Relaxed structures: RbCd4As3

In RbCd4As3, one Rb atom in 4 was replaced by K or Cs. All runs used one cell of 32 atoms, in which the atoms and the lattice relaxed.

RbCd4As3 (R-3m), relaxed in PBEsol (VASP):
{"group": "R-3m", "cell": {"a": 4.473, "c": 36.697}, "sites": [["As", "3a", 0, 0, 0], ["As", "6c", 0, 0, 0.2304], ["Cd", "6c", 0, 0, 0.0857], ["Cd", "6c", 0, 0, 0.3025], ["Rb", "3b", 0, 0, 0.5]]}

K substituting for Rb in RbCd4As3 (R-3m), 1 in 4, relaxed in PBEsol (VASP):
{"group": "R-3m", "cell": {"a": 8.943, "c": 36.49}, "sites": [["As", "3a", 0, 0, 0], ["As", "6c", 0, 0, 0.2301], ["As", "9e", 0, 0.5, 0], ["As", "18h", 0.0012, 0.5006, 0.2297], ["Cd", "6c", 0, 0, 0.0866], ["Cd", "6c", 0, 0, 0.3025], ["Cd", "18h", 0.0001, 0.5, 0.914], ["Cd", "18h", 0.0001, 0.5001, 0.3022], ["K", "3b", 0, 0, 0.5], ["Rb", "9d", 0, 0.5, 0.5]]}

Cs substituting for Rb in RbCd4As3 (R-3m), 1 in 4, relaxed in PBEsol (VASP):
{"group": "R-3m", "cell": {"a": 8.951, "c": 37.006}, "sites": [["As", "3b", 0, 0, 0.5], ["As", "6c", 0, 0, 0.2691], ["As", "9d", 0, 0.5, 0.5], ["As", "18h", 0.0016, 0.5008, 0.2685], ["Cd", "6c", 0, 0, 0.1975], ["Cd", "6c", 0, 0, 0.4158], ["Cd", "18h", 0.0001, 0.5001, 0.1971], ["Cd", "18h", 0.0001, 0.5001, 0.5851], ["Cs", "3a", 0, 0, 0], ["Rb", "9e", 0, 0.5, 0]]}
